Relaxed structures: CoC2N2S2

In a sheet of CoC2N2S2, every Co atom was replaced by Mn or Ni. Each began in the structure of CoC2N2S2, and the atoms and the in-plane lattice relaxed within its symmetry.

A sheet of MnC2N2S2, spin-polarized, relaxed in LDA (VASP):
7
Lattice="5.3558 0.1492 0 -1.0713 3.068 0 0 0 15.8775" pbc="T T F"
S 4.129 1.442 6.477
C 2.581 0.901 6.711
N 1.519 0.53 7.056
Mn 0 0 7.939
N 2.765 2.687 8.821
C 1.704 2.316 9.167
S 0.155 1.775 9.401

A sheet of NiC2N2S2, spin-polarized, relaxed in LDA (VASP):
7
Lattice="5.3973 0.0411 0 -1.1476 3.2864 0 0 0 15.8319" pbc="T T F"
S 4.087 1.427 6.412
C 2.576 0.899 6.705
N 1.496 0.523 6.975
Ni 0 0 7.916
N 2.753 2.805 8.857
C 1.674 2.428 9.127
S 0.162 1.9 9.42

A sheet of MnC2N2S2, held on the lattice of CoC2N2S2, spin-polarized, relaxed in LDA (VASP):
7
Lattice="5.3416 0.0418 0 -1.135 3.2504 0 0 0 15.9404" pbc="T T F"
S 4.133 1.443 6.552
C 2.588 0.904 6.77
N 1.524 0.532 7.108
Mn 0 0 7.97
N 2.682 2.76 8.832
C 1.619 2.389 9.171
S 0.073 1.849 9.389
